Relaxed structures: NiFe

Hydrostatic pressure was applied to NiFe. The atoms and the lattice relaxed at each pressure.

NiFe (P4/mmm), at 1.5 GPa, spin-polarized, relaxed in PBEsol (VASP):
{"group": "P4/mmm", "cell": {"a": 2.459, "c": 3.528}, "sites": [["Fe", "1d", 0.5, 0.5, 0.5], ["Ni", "1a", 0, 0, 0]]}
